Relaxed structures: HfZr4Zn

Biaxial strain was applied to HfZr4Zn in the (100) plane. Positive strain is tensile. The atoms and the rest of the lattice relaxed, so that the only stress is the imposed one.

HfZr4Zn (P4/mmm), relaxed in r2SCAN (VASP):
{"group": "P4/mmm", "cell": {"a": 3.22, "c": 12.507}, "sites": [["Hf", "1a", 0, 0, 0], ["Zn", "1d", 0.5, 0.5, 0.5], ["Zr", "2g", 0, 0, 0.3555], ["Zr", "2h", 0.5, 0.5, 0.1768]]}

HfZr4Zn (P4/mmm), -1.5% biaxial strain in the (100) plane, relaxed in r2SCAN (VASP):
{"group": "Pmmm", "cell": {"a": 3.172, "b": 3.27, "c": 12.321}, "sites": [["Hf", "1a", 0, 0, 0], ["Zn", "1h", 0.5, 0.5, 0.5], ["Zr", "2q", 0, 0, 0.3557], ["Zr", "2t", 0.5, 0.5, 0.1769]]}

HfZr4Zn (P4/mmm), -1.5% biaxial strain in the (100) plane, relaxed in PBEsol (VASP):
{"group": "Pmmm", "cell": {"a": 3.087, "b": 3.184, "c": 12.483}, "sites": [["Hf", "1a", 0, 0, 0], ["Zn", "1h", 0.5, 0.5, 0.5], ["Zr", "2q", 0, 0, 0.3535], ["Zr", "2t", 0.5, 0.5, 0.1737]]}

HfZr4Zn (P4/mmm), -0.75% biaxial strain in the (100) plane, relaxed in r2SCAN (VASP):
{"group": "Pmmm", "cell": {"a": 3.196, "b": 3.245, "c": 12.415}, "sites": [["Hf", "1a", 0, 0, 0], ["Zn", "1h", 0.5, 0.5, 0.5], ["Zr", "2q", 0, 0, 0.3557], ["Zr", "2t", 0.5, 0.5, 0.1769]]}

HfZr4Zn (P4/mmm), -0.75% biaxial strain in the (100) plane, relaxed in PBEsol (VASP):
{"group": "Pmmm", "cell": {"a": 3.11, "b": 3.158, "c": 12.578}, "sites": [["Hf", "1a", 0, 0, 0], ["Zn", "1h", 0.5, 0.5, 0.5], ["Zr", "2q", 0, 0, 0.3533], ["Zr", "2t", 0.5, 0.5, 0.1735]]}

HfZr4Zn (P4/mmm), +0.75% biaxial strain in the (100) plane, relaxed in r2SCAN (VASP):
{"group": "Pmmm", "cell": {"a": 3.197, "b": 3.245, "c": 12.602}, "sites": [["Hf", "1a", 0, 0, 0], ["Zn", "1h", 0.5, 0.5, 0.5], ["Zr", "2q", 0, 0, 0.3553], ["Zr", "2t", 0.5, 0.5, 0.1766]]}

HfZr4Zn (P4/mmm), +0.75% biaxial strain in the (100) plane, relaxed in PBEsol (VASP):
{"group": "Pmmm", "cell": {"a": 3.11, "b": 3.157, "c": 12.768}, "sites": [["Hf", "1a", 0, 0, 0], ["Zn", "1h", 0.5, 0.5, 0.5], ["Zr", "2q", 0, 0, 0.3529], ["Zr", "2t", 0.5, 0.5, 0.1732]]}

HfZr4Zn (P4/mmm), +1.5% biaxial strain in the (100) plane, relaxed in r2SCAN (VASP):
{"group": "Pmmm", "cell": {"a": 3.175, "b": 3.269, "c": 12.696}, "sites": [["Hf", "1a", 0, 0, 0], ["Zn", "1h", 0.5, 0.5, 0.5], ["Zr", "2q", 0, 0, 0.3551], ["Zr", "2t", 0.5, 0.5, 0.1763]]}

HfZr4Zn (P4/mmm), +1.5% biaxial strain in the (100) plane, relaxed in PBEsol (VASP):
{"group": "Pmmm", "cell": {"a": 3.087, "b": 3.181, "c": 12.863}, "sites": [["Hf", "1a", 0, 0, 0], ["Zn", "1h", 0.5, 0.5, 0.5], ["Zr", "2q", 0, 0, 0.3527], ["Zr", "2t", 0.5, 0.5, 0.1729]]}

HfZr4Zn (P4/mmm), +1.5% biaxial strain in the (100) plane, other dimensions held, relaxed in r2SCAN (VASP):
{"group": "Pmmm", "cell": {"a": 3.22, "b": 3.269, "c": 12.696}, "sites": [["Hf", "1a", 0, 0, 0], ["Zn", "1h", 0.5, 0.5, 0.5], ["Zr", "2q", 0, 0, 0.3553], ["Zr", "2t", 0.5, 0.5, 0.1768]]}

HfZr4Zn (P4/mmm), +1.5% biaxial strain in the (100) plane, other dimensions held, relaxed in PBEsol (VASP):
{"group": "Pmmm", "cell": {"a": 3.134, "b": 3.181, "c": 12.863}, "sites": [["Hf", "1a", 0, 0, 0], ["Zn", "1h", 0.5, 0.5, 0.5], ["Zr", "2q", 0, 0, 0.3529], ["Zr", "2t", 0.5, 0.5, 0.1732]]}
